Crystal record: Hg2SSe (Amm2)

This crystal was built from Pb2SSe (Amm2; itself made from PbS by substitution) by replacing Pb by Hg.

Method
Quantum ESPRESSO relaxed the cell in rev-vdW-DF2, with SPMS 1.0 norm-conserving PBE pseudopotentials, cutoffs of 70 Ry for the orbitals and 280 Ry for the density, and Gaussian smearing of 0.1 eV.

Computing times, on virtual CPUs of a shared server
Method | k-points | One run
rev-vdW-DF2 (Quantum ESPRESSO) | 8×9×9 | 3.3 min on 8 CPUs
r2SCAN+rVV10 (VASP) | 8×9×9 | not given
One run is the wall time to compute the 4-atom cell from scratch, at fixed geometry with those k-points, plus any analysis of its bands, orbitals and charges, which differs between methods.

The cell's proportions changed by 27% as it relaxed. A machine-learned potential finds that this structure, once disturbed, distorts and gains at least 142 meV per atom. The density of states is a broadened average over interpolated bands, and can be 20% or more from the value at the Fermi level itself. The formation energy's elemental references include the S8 molecule. The Fermi velocity is from interpolated bands, which at times puts it 10 to 20% too low.

Structure
The crystal is orthorhombic (Amm2). Its primitive cell in extended XYZ format, in Å:
4
Lattice="3.8288 0 0 0 1.8766 6.5946 0 -1.8766 6.5946" pbc="T T T"
S 0 0 8.464
Se 1.914 0 5.252
Hg 1.914 0 1.546
Hg 0 0 11.116

Properties
Property | rev-vdW-DF2
Formation energy (eV/atom) | −0.004
Volume per atom (Å³) | 23.69
Density of states at E_F (states/eV per atom) | 0.38
Mean Fermi velocity (10⁵ m/s) | 6.2

It has no band gap in rev-vdW-DF2, and the states at the Fermi level are mainly Se p and S p. Local-orbital LDA in the program SIESTA disagrees on the formation energy, giving −0.266 eV/atom.

Experiment
A sample of this composition has been made, with a cell that fits F-43m (Voronin et al., 2001).

Stability
At 0 K, local-orbital LDA in the program SIESTA finds a vibration that is very soft or unstable.